Relaxed structures: Mg2SiO4

In Mg2SiO4, one Si atom in 6 was replaced by Co, Ni or Au. All runs used one cell of 42 atoms, in which the atoms and the lattice relaxed.

Co substituting for Si in Mg2SiO4 (P-3m1), 1 in 6, spin-polarized, relaxed in r2SCAN:
{"group": "R3", "cell": {"a": 10.3, "c": 14.417}, "sites": [["Co", "3a", 0, 0, 0.0231], ["Mg", "9b", 0, 0.6631, 0.9998], ["Mg", "9b", 0.0015, 0.1682, 0.8305], ["Mg", "9b", 0.1663, 0.499, 0.1665], ["Mg", "9b", 0.1669, 0.0008, 0.169], ["O", "3a", 0, 0, 0.2463], ["O", "3a", 0, 0, 0.5769], ["O", "3a", 0, 0, 0.9015], ["O", "9b", 0, 0.8446, 0.0821], ["O", "9b", 0.0011, 0.8557, 0.4079], ["O", "9b", 0.0021, 0.4803, 0.593], ["O", "9b", 0.0024, 0.3356, 0.7546], ["O", "9b", 0.1424, 0.3333, 0.2596], ["O", "9b", 0.1456, 0.1446, 0.738], ["O", "9b", 0.1467, 0.3354, 0.5916], ["Si", "3a", 0, 0, 0.3585], ["Si", "3a", 0, 0, 0.689], ["Si", "9b", 0.0031, 0.336, 0.6423]]}

Co substituting for Si in Mg2SiO4 (P-3m1), 1 in 6, spin-polarized, relaxed in PBEsol:
{"group": "R3", "cell": {"a": 10.315, "c": 14.447}, "sites": [["Co", "3a", 0, 0, 0.0234], ["Mg", "9b", 0.0001, 0.6632, 0.9997], ["Mg", "9b", 0.0016, 0.1682, 0.8307], ["Mg", "9b", 0.1664, 0.4989, 0.1665], ["Mg", "9b", 0.1668, 0.0007, 0.1688], ["O", "3a", 0, 0, 0.2456], ["O", "3a", 0, 0, 0.5764], ["O", "3a", 0, 0, 0.9019], ["O", "9b", 0.0001, 0.8439, 0.0818], ["O", "9b", 0.0011, 0.8553, 0.4078], ["O", "9b", 0.0019, 0.4808, 0.5929], ["O", "9b", 0.0025, 0.3357, 0.7552], ["O", "9b", 0.1429, 0.3333, 0.2597], ["O", "9b", 0.1461, 0.145, 0.7382], ["O", "9b", 0.1472, 0.3353, 0.5916], ["Si", "3a", 0, 0, 0.3581], ["Si", "3a", 0, 0, 0.6888], ["Si", "9b", 0.0032, 0.3361, 0.6425]]}

Ni substituting for Si in Mg2SiO4 (P-3m1), 1 in 6, spin-polarized, relaxed in r2SCAN:
{"group": "R3", "cell": {"a": 10.298, "c": 14.413}, "sites": [["Mg", "9b", 0.0003, 0.6639, 0.3331], ["Mg", "9b", 0.0017, 0.1686, 0.1638], ["Mg", "9b", 0.1664, 0.4988, 0.4999], ["Mg", "9b", 0.1664, 0.0006, 0.5018], ["Ni", "3a", 0, 0, 0.3558], ["O", "3a", 0, 0, 0.2347], ["O", "3a", 0, 0, 0.5797], ["O", "3a", 0, 0, 0.9103], ["O", "9b", 0.0001, 0.3311, 0.4212], ["O", "9b", 0.0001, 0.8439, 0.4161], ["O", "9b", 0.0002, 0.4757, 0.2596], ["O", "9b", 0.0011, 0.8557, 0.7413], ["O", "9b", 0.0021, 0.4806, 0.9262], ["O", "9b", 0.1456, 0.1445, 0.0715], ["O", "9b", 0.1467, 0.3355, 0.9249], ["Si", "3a", 0, 0, 0.0224], ["Si", "3a", 0, 0, 0.6918], ["Si", "9b", 0.003, 0.3362, 0.9756]]}

Ni substituting for Si in Mg2SiO4 (P-3m1), 1 in 6, spin-polarized, relaxed in PBEsol:
{"group": "R3", "cell": {"a": 10.314, "c": 14.445}, "sites": [["Mg", "9b", 0.0005, 0.664, 0.333], ["Mg", "9b", 0.0017, 0.1687, 0.164], ["Mg", "9b", 0.1664, 0.0006, 0.5017], ["Mg", "9b", 0.1664, 0.4988, 0.4999], ["Ni", "3a", 0, 0, 0.3558], ["O", "3a", 0, 0, 0.2347], ["O", "3a", 0, 0, 0.5791], ["O", "3a", 0, 0, 0.9098], ["O", "9b", 0.0002, 0.8437, 0.4159], ["O", "9b", 0.0002, 0.3313, 0.4218], ["O", "9b", 0.0002, 0.4763, 0.2596], ["O", "9b", 0.0011, 0.8553, 0.7412], ["O", "9b", 0.0019, 0.481, 0.9262], ["O", "9b", 0.1461, 0.145, 0.0716], ["O", "9b", 0.147, 0.3354, 0.925], ["Si", "3a", 0, 0, 0.0223], ["Si", "3a", 0, 0, 0.6915], ["Si", "9b", 0.0029, 0.3362, 0.9758]]}

Au substituting for Si in Mg2SiO4 (P-3m1), 1 in 6, spin-polarized, relaxed in r2SCAN:
42
Lattice="-2.9925 5.1584 4.8212 -2.9136 -5.1319 4.8415 6.0643 -0.0553 4.9279" pbc="T T T"
Mg 2.978 -0.034 2.477
O -1.687 0.959 3.77
O 1.762 0.951 3.863
O -0.527 -1.82 4.061
Au -2.383 -1.392 4.949
Mg 0.196 0.092 5.051
Si 3.047 -1.823 5.151
Si 0.087 3.447 5.231
O 1.752 -1.062 5.831
O 4.344 -1.075 5.854
O 0.141 1.944 5.939
O -1.231 4.119 5.96
O -2.99 1.762 6.069
O -2.845 -3.492 6.208
O -0.031 -3.461 6.18
O 3.105 1.681 6.166
O -1.288 -0.729 6.465
Mg -1.386 2.461 7.15
Mg 1.504 -2.636 7.204
Mg -4.332 -2.545 7.198
Mg 3.073 -0.054 7.215
Mg 1.618 2.589 7.286
Mg -1.416 -2.542 7.408
Mg -2.933 0.024 7.35
O 2.965 -1.808 8.105
O 0.039 3.372 8.352
O -2.907 -1.692 8.469
O 1.415 -4.223 8.622
O -4.383 0.946 8.596
O 1.798 0.939 8.621
O -1.875 1.264 8.599
O 3.102 3.163 8.618
O 0.142 -1.959 8.701
Si 0.177 -3.452 9.385
Si 3.083 1.683 9.36
Si -3.191 1.762 9.396
Mg 2.991 5.073 9.712
Mg 0.325 -0.13 9.781
O 0.056 1.83 10.66
O -1.539 -0.929 10.779
O 1.976 -0.976 10.888
Mg 1.47 2.421 12.03

Au substituting for Si in Mg2SiO4 (P-3m1), 1 in 6, spin-polarized, relaxed in PBEsol:
42
Lattice="-2.9998 5.1638 4.8335 -2.9108 -5.1232 4.8448 6.0822 -0.0567 4.944" pbc="T T T"
Mg 2.987 -0.039 2.487
O -1.693 0.928 3.797
O 1.758 0.942 3.876
O -0.536 -1.811 4.078
Mg 6 -0.048 4.918
Au -2.388 -1.39 4.959
Mg 0.195 0.09 5.066
Si 3.066 -1.822 5.163
Si 0.094 3.451 5.242
O 1.762 -1.059 5.849
O 4.368 -1.068 5.873
O 0.15 1.941 5.958
O -1.229 4.129 5.977
O -2.819 -3.399 6.148
O -2.992 1.774 6.093
O -0.017 -3.461 6.201
O 3.117 1.681 6.192
O -1.29 -0.72 6.471
Mg 1.515 -2.637 7.219
Mg -4.32 -2.539 7.185
Mg 3.077 -0.055 7.238
Mg -1.381 2.464 7.166
Mg 1.633 2.597 7.307
Mg -1.417 -2.544 7.412
Mg -2.936 0.034 7.364
O 2.978 -1.811 8.131
O 0.048 3.374 8.368
O -2.908 -1.688 8.476
O 1.426 -4.221 8.636
O -4.389 0.948 8.602
O 1.8 0.944 8.642
O -1.873 1.274 8.624
O 3.13 3.164 8.639
O 0.146 -1.946 8.715
Si 0.182 -3.446 9.404
Si 3.092 1.684 9.394
Si -3.201 1.766 9.424
Mg 0.333 -0.126 9.805
O 0.067 1.83 10.691
O -1.52 -0.914 10.796
O 1.99 -0.95 10.902
Mg 1.483 2.427 12.063
